Relaxed structures: Sn2PtS6

In Sn2PtS6, every Pt atom was replaced by Zr or Hf. Each began in the structure of Sn2PtS6, and the atoms and the lattice relaxed within its symmetry.

Sn2PtS6 (P-3m1), relaxed in LDA (SIESTA):
{"group": "P-3m1", "cell": {"a": 3.637, "c": 15.588}, "sites": [["Pt", "1b", 0, 0, 0.5], ["S", "2d", "1/3", "2/3", 0.2772], ["S", "2d", "1/3", "2/3", 0.5747], ["S", "2d", "1/3", "2/3", 0.9146], ["Sn", "2c", 0, 0, 0.1813]]}

Sn2ZrS6 (P-3m1), relaxed in PBE+D3(BJ) (VASP):
{"group": "P-3m1", "cell": {"a": 3.656, "c": 17.3}, "sites": [["S", "2d", "1/3", "2/3", 0.2533], ["S", "2d", "1/3", "2/3", 0.5839], ["S", "2d", "1/3", "2/3", 0.918], ["Sn", "2c", 0, 0, 0.1677], ["Zr", "1b", 0, 0, 0.5]]}

Sn2ZrS6 (P-3m1), relaxed in LDA (SIESTA):
{"group": "P-3m1", "cell": {"a": 3.645, "c": 16.85}, "sites": [["S", "2d", "1/3", "2/3", 0.2547], ["S", "2d", "1/3", "2/3", 0.5853], ["S", "2d", "1/3", "2/3", 0.9223], ["Sn", "2c", 0, 0, 0.1662], ["Zr", "1b", 0, 0, 0.5]]}

Sn2HfS6 (P-3m1), relaxed in PBE+D3(BJ) (VASP):
{"group": "P-3m1", "cell": {"a": 3.643, "c": 17.382}, "sites": [["Hf", "1b", 0, 0, 0.5], ["S", "2d", "1/3", "2/3", 0.2529], ["S", "2d", "1/3", "2/3", 0.5825], ["S", "2d", "1/3", "2/3", 0.9181], ["Sn", "2c", 0, 0, 0.1674]]}

Sn2HfS6 (P-3m1), relaxed in LDA (SIESTA):
{"group": "P-3m1", "cell": {"a": 3.627, "c": 16.94}, "sites": [["Hf", "1b", 0, 0, 0.5], ["S", "2d", "1/3", "2/3", 0.2547], ["S", "2d", "1/3", "2/3", 0.5836], ["S", "2d", "1/3", "2/3", 0.922], ["Sn", "2c", 0, 0, 0.1664]]}

Sn2ZrS6 (P-3m1), held on the lattice of Sn2PtS6, relaxed in PBE+D3(BJ) (VASP):
{"group": "P-3m1", "cell": {"a": 3.632, "c": 16.415}, "sites": [["S", "2d", "1/3", "2/3", 0.2563], ["S", "2d", "1/3", "2/3", 0.5883], ["S", "2d", "1/3", "2/3", 0.9233], ["Sn", "2c", 0, 0, 0.1666], ["Zr", "1b", 0, 0, 0.5]]}

Sn2ZrS6 (P-3m1), held on the lattice of Sn2PtS6, relaxed in LDA (SIESTA):
{"group": "P-3m1", "cell": {"a": 3.637, "c": 15.588}, "sites": [["S", "2d", "1/3", "2/3", 0.2584], ["S", "2d", "1/3", "2/3", 0.5912], ["S", "2d", "1/3", "2/3", 0.93], ["Sn", "2c", 0, 0, 0.1644], ["Zr", "1b", 0, 0, 0.5]]}
